Li2AgNbS4 (P-42m)

This crystal was built from Li3NbS4 (P-43m) by replacing 33.3% of the Li by Ag in an ordered pattern.

Method
Structure relaxed by PBEsol in the program VASP. Also run on that structure: G0W0@PBE (VASP). Relaxed separately: the machine-learned potential PET-MAD-S 1.6+D3(BJ) and SCAN (GPAW).

Computing times, on virtual CPUs of a shared server
Method | k-points | One run
PBEsol (VASP) | 4×4×4 | not given
SCAN (GPAW) | 4×4×4 | 2 min on 6 CPUs
HSE06@PBE (GPAW) | 2×2×2 | 31 s on 2 CPUs
G0W0@PBE (VASP) | 2×2×2 | not given
PET-MAD-S 1.6+D3(BJ) | n/a | under 1 s on 1 CPU
One run is the wall time to compute the 8-atom cell from scratch, at fixed geometry with those k-points, plus any analysis of its bands, orbitals and charges, which differs between methods.

The G0W0@PBE gap is rough, as its k-mesh is coarse. The formation energy's elemental references include the S8 molecule.

Structure
{"space_group": "P-42m (No. 111)", "abc_angstrom": [6.053, 6.053, 5.807], "angles": [90, 90, 90], "sites": [["Ag", "1c", 0, 0, 0.5], ["Li", "2e", 0, 0.5, 0], ["S", "4n", 0.2231, 0.2231, 0.2163], ["Nb", "1a", 0, 0, 0]]}

Stability
At 0 K, PBEsol finds no imaginary vibration at the zone centre, though PET-MAD-S 1.6+D3(BJ) finds a vibration that is very soft or unstable.

Properties
Band gap (eV): PBEsol gives 2.08, G0W0@PBE gives 3.85, SCAN gives 2.35
Formation energy (eV/atom): PBEsol gives −0.920, PET-MAD-S 1.6+D3(BJ) gives −1.087
Volume per atom (Å³): PBEsol gives 26.60, PET-MAD-S 1.6+D3(BJ) gives 26.80, SCAN gives 27.36
Mean static permittivity: PBEsol gives 4.5
Bulk modulus (GPa): PBEsol gives 16, PET-MAD-S 1.6+D3(BJ) gives 17
Harmonic-mean electron mass (m_e): PBEsol gives 1.104
Mean electronic permittivity: PBEsol gives 3.74
Shear modulus (GPa): PBEsol gives 8, PET-MAD-S 1.6+D3(BJ) gives 9

In PBEsol the gap is indirect; the valence edge is mainly S p; the conduction edge is mainly Nb d and S p.